Relaxed structures: RuO2

The amount of Bi in RuO2 was varied, by putting it in place of one Ru atom in cells of 24 and 12 atoms. In each cell the atoms and the lattice relaxed.

RuO2 (P42/mnm), relaxed in rev-vdW-DF2 (CP2K):
{"group": "P4_2/mnm", "cell": {"a": 4.509, "c": 3.136}, "sites": [["O", "4f", 0.1938, 0.8062, 0.5], ["Ru", "2a", 0, 0, 0]]}

Bi substituting for Ru in RuO2 (P42/mnm), 12.5% Bi, relaxed in r2SCAN (VASP):
{"group": "Immm", "cell": {"a": 6.417, "b": 6.463, "c": 12.65}, "sites": [["Bi", "2d", 0, 0.5, 0], ["O", "4g", 0, 0.1749, 0], ["O", "4h", 0, 0.1912, 0.5], ["O", "8l", 0, 0.1953, 0.2505], ["O", "8m", 0.1942, 0.5, 0.3769], ["O", "8m", 0.2023, 0.5, 0.1385], ["Ru", "2b", 0, 0.5, 0.5], ["Ru", "4i", 0, 0, 0.1279], ["Ru", "4i", 0, 0, 0.372], ["Ru", "4j", 0, 0.5, 0.2551]]}

Bi substituting for Ru in RuO2 (P42/mnm), 12.5% Bi, relaxed in PBEsol (Quantum ESPRESSO):
{"group": "Immm", "cell": {"a": 6.4, "b": 6.461, "c": 12.553}, "sites": [["Bi", "2d", 0, 0.5, 0], ["O", "4g", 0, 0.1711, 0], ["O", "4h", 0, 0.1887, 0.5], ["O", "8l", 0, 0.1971, 0.2504], ["O", "8m", 0.1935, 0.5, 0.3775], ["O", "8m", 0.2035, 0.5, 0.1408], ["Ru", "2b", 0, 0.5, 0.5], ["Ru", "4i", 0, 0, 0.1282], ["Ru", "4i", 0, 0, 0.3711], ["Ru", "4j", 0, 0.5, 0.2556]]}

Bi substituting for Ru in RuO2 (P42/mnm), 12.5% Bi, relaxed in AM05 (VASP):
{"group": "Immm", "cell": {"a": 6.408, "b": 6.47, "c": 12.529}, "sites": [["Bi", "2d", 0, 0.5, 0], ["O", "4g", 0, 0.1713, 0], ["O", "4h", 0, 0.1886, 0.5], ["O", "8l", 0, 0.1975, 0.2505], ["O", "8m", 0.1936, 0.5, 0.3774], ["O", "8m", 0.2036, 0.5, 0.1406], ["Ru", "2b", 0, 0.5, 0.5], ["Ru", "4i", 0, 0, 0.1283], ["Ru", "4i", 0, 0, 0.371], ["Ru", "4j", 0, 0.5, 0.2555]]}

Bi substituting for Ru in RuO2 (P42/mnm), 12.5% Bi, relaxed in rev-vdW-DF2 (CP2K):
{"group": "Immm", "cell": {"a": 6.466, "b": 6.526, "c": 12.756}, "sites": [["Bi", "2d", 0, 0.5, 0], ["O", "4g", 0, 0.1711, 0], ["O", "4h", 0, 0.1892, 0.5], ["O", "8l", 0, 0.196, 0.2503], ["O", "8m", 0.1933, 0.5, 0.3774], ["O", "8m", 0.2036, 0.5, 0.1411], ["Ru", "2b", 0, 0.5, 0.5], ["Ru", "4i", 0, 0, 0.1278], ["Ru", "4i", 0, 0, 0.3711], ["Ru", "4j", 0, 0.5, 0.2558]]}

Bi substituting for Ru in RuO2 (P42/mnm), 25% Bi, relaxed in r2SCAN (VASP) (doubtful):
{"group": "Immm", "cell": {"a": 6.433, "b": 6.495, "c": 6.601}, "sites": [["Bi", "2c", 0, 0, 0.5], ["O", "4i", 0, 0, 0.1757], ["O", "4j", 0, 0.5, 0.3086], ["O", "8n", 0.2266, 0.2965, 0], ["Ru", "2d", 0, 0.5, 0], ["Ru", "4e", 0.2494, 0, 0]]}

Bi substituting for Ru in RuO2 (P42/mnm), 25% Bi, relaxed in PBEsol (Quantum ESPRESSO):
{"group": "Immm", "cell": {"a": 6.409, "b": 6.478, "c": 6.604}, "sites": [["Bi", "2c", 0, 0, 0.5], ["O", "4i", 0, 0, 0.1726], ["O", "4j", 0, 0.5, 0.3091], ["O", "8n", 0.2225, 0.2947, 0], ["Ru", "2d", 0, 0.5, 0], ["Ru", "4e", 0.2484, 0, 0]]}

Bi substituting for Ru in RuO2 (P42/mnm), 25% Bi, relaxed in AM05 (VASP):
{"group": "Immm", "cell": {"a": 6.399, "b": 6.486, "c": 6.612}, "sites": [["Bi", "2c", 0, 0, 0.5], ["O", "4i", 0, 0, 0.1728], ["O", "4j", 0, 0.5, 0.3089], ["O", "8n", 0.223, 0.2948, 0], ["Ru", "2d", 0, 0.5, 0], ["Ru", "4e", 0.2485, 0, 0]]}

Bi substituting for Ru in RuO2 (P42/mnm), 25% Bi, relaxed in rev-vdW-DF2 (CP2K):
{"group": "Immm", "cell": {"a": 6.52, "b": 6.548, "c": 6.684}, "sites": [["Bi", "2c", 0, 0, 0.5], ["O", "4i", 0, 0, 0.1722], ["O", "4j", 0, 0.5, 0.3102], ["O", "8n", 0.2217, 0.2947, 0], ["Ru", "2d", 0, 0.5, 0], ["Ru", "4e", 0.2475, 0, 0]]}
